Relaxed structures: MnCo2Al4

One point defect at a time was put into MnCo2Al4: Al vacancy (10-fold site); Co-on-Mn antisite; Al interstitial. The perfect cell has 42 atoms. Its lattice was held, and the atoms relaxed.

A neutral Al vacancy (10-fold site) in MnCo2Al4 (R-3m), 42-atom cell, spin-polarized, relaxed in PBEsol:
41
Lattice="-6.0812 3.511 0 -6.0812 -3.511 0 -2.0271 -1.1703 12.8288" pbc="T T T"
Mn -6.082 -3.378 0.025
Mn -7.993 -0.067 0.025
Mn -4.168 -0.066 0.026
Al -10.136 -1.17 1.007
Al -8.108 2.34 1.007
Co -7.97 -2.261 1.412
Co -4.195 -2.259 1.412
Co -6.081 1.008 1.412
Al -12.164 -0.01 2.53
Al -8.118 0.004 2.53
Al -4.044 0.006 2.53
Al -8.102 -2.337 3.873
Al -4.061 -2.337 3.872
Al -6.081 1.162 3.872
Co -12.163 -0.003 4.961
Co -8.111 0.001 4.961
Co -4.05 0.002 4.961
Al -10.136 -1.17 5.362
Al -6.081 -1.17 5.381
Al -2.027 -1.171 5.362
Mn -8.111 -2.342 6.422
Mn -10.132 1.168 6.412
Mn -6.081 1.174 6.412
Al -12.158 0 7.461
Al -8.106 0.004 7.461
Al -4.061 -0.004 7.461
Co -10.126 -1.176 7.866
Co -6.09 -1.176 7.875
Co -2.027 -1.16 7.866
Al -4.054 -2.34 8.946
Al -6.081 1.17 8.946
Al -8.108 -2.34 8.98
Al -10.135 -1.17 10.305
Al -6.081 -1.17 10.307
Al -2.027 -1.171 10.305
Co -10.134 1.17 11.357
Co -6.081 1.172 11.357
Co -8.109 -2.341 11.507
Al -12.109 -0.03 11.782
Al -4.108 -0.031 11.781
Al -8.108 0.062 11.782

A neutral Al vacancy (10-fold site) in MnCo2Al4 (R-3m), 42-atom cell, spin-polarized, relaxed in r2SCAN (doubtful):
41
Lattice="-6.1085 3.5268 0 -6.1085 -3.5268 0 -2.0362 -1.1756 12.9004" pbc="T T T"
Mn -6.109 -3.397 0.031
Mn -8.032 -0.065 0.031
Mn -4.184 -0.065 0.032
Al -10.181 -1.175 1.026
Al -2.036 -1.176 1.026
Co -8.013 -2.275 1.422
Co -4.206 -2.274 1.422
Co -6.109 1.021 1.422
Al -12.218 -0.013 2.567
Al -8.156 0.006 2.567
Al -4.061 0.007 2.567
Al -8.134 -2.345 3.887
Al -4.084 -2.345 3.887
Al -6.109 1.163 3.887
Co -12.218 -0.003 4.993
Co -8.148 0 4.993
Co -4.068 0.002 4.994
Al -10.182 -1.175 5.357
Al -6.108 -1.175 5.386
Al -8.145 2.35 5.357
Mn -10.177 1.173 6.45
Mn -6.108 1.18 6.45
Mn -8.149 -2.354 6.453
Al -6.106 -3.526 7.538
Al -8.142 0.002 7.538
Al -4.078 -0.003 7.54
Co -10.174 -1.18 7.911
Co -6.115 -1.18 7.921
Co -2.036 -1.167 7.911
Al -8.144 -2.351 9.036
Al -4.073 -2.351 9.008
Al -6.109 1.175 9.008
Al -10.186 -1.172 10.344
Al -6.102 -1.172 10.346
Al -8.145 2.345 10.344
Co -10.18 1.175 11.419
Co -6.108 1.177 11.419
Co -8.145 -2.351 11.56
Al -12.161 -0.031 11.819
Al -4.128 -0.032 11.818
Al -8.144 0.064 11.819

A neutral Co-on-Mn antisite in MnCo2Al4 (R-3m), 42-atom cell, spin-polarized, relaxed in PBEsol:
{"group": "C2/m", "cell": {"a": 7.022, "b": 12.162, "c": 13.041, "beta": 100.34}, "sites": [["Al", "4i", 0.0648, 0, 0.1937], ["Al", "4i", 0.0664, 0.5, 0.698], ["Al", "4i", 0.1935, 0, 0.581], ["Al", "4i", 0.2021, 0.5, 0.0785], ["Al", "8j", 0.0657, 0.3332, 0.1973], ["Al", "8j", 0.0658, 0.166, 0.698], ["Al", "8j", 0.1882, 0.1621, 0.0784], ["Al", "8j", 0.1941, 0.3334, 0.5822], ["Co", "2a", 0, 0, 0], ["Co", "4i", 0.1225, 0.5, 0.8868], ["Co", "4i", 0.1287, 0, 0.3863], ["Co", "8j", 0.1293, 0.3334, 0.3877], ["Co", "8j", 0.1321, 0.1699, 0.8867], ["Mn", "2d", 0, 0.5, 0.5], ["Mn", "4g", 0, 0.3334, 0], ["Mn", "4h", 0, 0.167, 0.5]]}

A neutral Co-on-Mn antisite in MnCo2Al4 (R-3m), 42-atom cell, spin-polarized, relaxed in r2SCAN:
{"group": "C2/m", "cell": {"a": 7.054, "b": 12.217, "c": 13.113, "beta": 100.33}, "sites": [["Al", "4i", 0.065, 0, 0.1936], ["Al", "4i", 0.0668, 0.5, 0.6994], ["Al", "4i", 0.1942, 0, 0.5835], ["Al", "4i", 0.2047, 0.5, 0.0797], ["Al", "8j", 0.0659, 0.3331, 0.1983], ["Al", "8j", 0.0663, 0.1657, 0.6994], ["Al", "8j", 0.1874, 0.161, 0.0795], ["Al", "8j", 0.1952, 0.3335, 0.5853], ["Co", "2a", 0, 0, 0], ["Co", "4i", 0.1215, 0.5, 0.8871], ["Co", "4i", 0.1287, 0, 0.386], ["Co", "8j", 0.1294, 0.3333, 0.3881], ["Co", "8j", 0.1328, 0.1704, 0.887], ["Mn", "2d", 0, 0.5, 0.5], ["Mn", "4g", 0, 0.3334, 0], ["Mn", "4h", 0, 0.1672, 0.5]]}

A neutral Al interstitial in MnCo2Al4 (R-3m), 42-atom cell, spin-polarized, relaxed in PBEsol:
{"group": "C2/m", "cell": {"a": 7.022, "b": 12.162, "c": 13.041, "beta": 100.34}, "sites": [["Al", "2a", 0, 0, 0], ["Al", "4i", 0.0599, 0.5, 0.6691], ["Al", "4i", 0.0649, 0, 0.1946], ["Al", "4i", 0.1691, 0.5, 0.0576], ["Al", "4i", 0.1851, 0, 0.5544], ["Al", "8j", 0.0545, 0.1644, 0.6688], ["Al", "8j", 0.0568, 0.3334, 0.1708], ["Al", "8j", 0.1837, 0.3333, 0.5511], ["Al", "8j", 0.1942, 0.1751, 0.0577], ["Co", "4i", 0.1255, 0, 0.3723], ["Co", "4i", 0.1359, 0.5, 0.8675], ["Co", "8j", 0.1158, 0.1601, 0.8673], ["Co", "8j", 0.1199, 0.3327, 0.3615], ["Mn", "4i", 0.243, 0.5, 0.2525], ["Mn", "8j", 0.245, 0.3293, 0.7465]]}

A neutral Al interstitial in MnCo2Al4 (R-3m), 42-atom cell, spin-polarized, relaxed in r2SCAN:
43
Lattice="-6.1085 3.5268 0 -6.1085 -3.5268 0 -2.0362 -1.1756 12.9004" pbc="T T T"
Mn -12.17 -0.031 0.042
Mn -4.128 -0.03 0.032
Mn -8.15 0.06 0.042
Al -10.161 -1.192 1.089
Al -6.135 -1.188 1.085
Al -2.043 -1.146 1.089
Co -10.186 1.169 1.435
Co -6.119 1.179 1.435
Co -8.142 -2.347 1.563
Al -4.078 0 2.544
Al -6.114 -3.526 2.582
Al -8.149 -0.001 2.582
Al -8.149 -2.351 3.906
Al -4.078 -2.35 3.868
Al -6.113 1.175 3.868
Co -4.085 -0.004 4.887
Co -12.216 -0.003 5.015
Co -8.15 0.007 5.015
Al -10.184 -1.205 5.362
Al -6.091 -1.163 5.365
Al -2.066 -1.159 5.362
Mn -8.098 -2.322 6.418
Mn -10.185 1.116 6.408
Mn -6.165 1.206 6.408
Al -4.077 0 7.186
Al -6.113 -3.526 7.506
Al -8.149 0 7.506
Co -10.186 -1.262 7.96
Co -6.037 -1.131 7.963
Co -2.116 -1.133 7.96
Al -10.185 1.064 8.949
Al -6.209 1.232 8.949
Al -8.054 -2.296 8.951
Al -4.078 0 9.675
Al -6.21 -1.231 10.4
Al -10.187 -1.065 10.401
Al -8.054 2.295 10.401
Co -8.226 -2.395 11.388
Co -4.077 -2.265 11.39
Co -6.038 1.133 11.39
Al -6.114 -3.527 11.844
Al -8.15 -0.001 11.844
Al -4.077 0 12.165
